Relaxed structures: Pt4GeSi

Films of Pt4GeSi with (010) faces were cut to different thicknesses. Each has the bulk's composition, and bare surfaces. Indices refer to the conventional cell of the ordered crystal (C2/m). On the cubic axes of the simpler crystal in which Si and Ge aren't told apart, (010) is of the type {110}. The in-plane lattice was held at the bulk's, and all atoms relaxed.

The (010) surface of Pt4GeSi (C2/m), 4.0 Å film, relaxed in PBE (GPAW):
12
Lattice="7.3983 -0.0218 0 -3.0111 6.736 0 0 0 14.9881" pbc="T T F"
Ge 3.699 -0.011 6.397
Pt 6.043 0.95 6.454
Pt -1.656 5.765 6.454
Pt 3.668 2.481 6.631
Pt 0.72 4.233 6.631
Si -1.506 3.368 6.75
Si 0 0 8.239
Pt 2.225 0.865 8.357
Pt 2.162 5.849 8.357
Pt -0.151 2.397 8.534
Pt 4.538 4.318 8.534
Ge 2.194 3.357 8.591

The (010) surface of Pt4GeSi (C2/m), 6.0 Å film, relaxed in PBE (GPAW):
18
Lattice="7.3983 -0.0218 0 -3.0111 6.736 0 0 0 16.9763" pbc="T T F"
Ge 3.699 -0.011 6.353
Pt 6.098 0.869 6.571
Pt 3.726 2.413 6.631
Si -1.506 3.368 6.563
Pt 0.661 4.302 6.631
Pt -1.711 5.845 6.571
Si 0 0 8.488
Pt 2.348 0.828 8.488
Pt -0.172 2.467 8.488
Ge 2.194 3.357 8.488
Pt 4.559 4.247 8.488
Pt 2.04 5.887 8.488
Pt 3.726 2.413 10.346
Pt 0.661 4.302 10.346
Pt 6.098 0.869 10.406
Si -1.506 3.368 10.414
Pt -1.711 5.845 10.406
Ge 3.699 -0.011 10.623

The (010) surface of Pt4GeSi (C2/m), 8.0 Å film, relaxed in PBE (GPAW):
24
Lattice="7.3983 -0.0218 0 -3.0111 6.736 0 0 0 18.9644" pbc="T T F"
Ge 3.699 -0.011 6.284
Pt 6.158 0.841 6.549
Si -1.506 3.368 6.534
Pt -1.771 5.873 6.549
Pt 3.782 2.371 6.642
Pt 0.605 4.343 6.642
Ge 2.194 3.357 8.343
Si 0 0 8.469
Pt 2.369 0.818 8.499
Pt -0.222 2.507 8.53
Pt 4.61 4.207 8.53
Pt 2.019 5.896 8.499
Pt 6.115 0.839 10.434
Pt -1.728 5.875 10.434
Pt 3.524 2.528 10.466
Si -1.506 3.368 10.495
Pt 0.863 4.186 10.466
Ge 3.699 -0.011 10.621
Pt 2.111 0.975 12.322
Pt 2.276 5.739 12.322
Si 0 0 12.43
Pt -0.265 2.505 12.416
Pt 4.653 4.209 12.416
Ge 2.194 3.357 12.68
